Relaxed structures: ZrTiSi4

In ZrTiSi4, every Zr atom was replaced by Nb, Hf or Ta. Each began in the structure of ZrTiSi4, and the atoms and the lattice relaxed within its symmetry.

TaTiSi4 (F222), held on the lattice of ZrTiSi4, relaxed in PBE (VASP):
{"group": "F222", "cell": {"a": 4.966, "b": 8.493, "c": 8.81}, "sites": [["Si", "8f", 0, 0.1603, 0], ["Si", "8i", 0.25, 0.0964, 0.25], ["Ta", "4b", 0, 0, 0.5], ["Ti", "4d", 0.25, 0.25, 0.75]]}
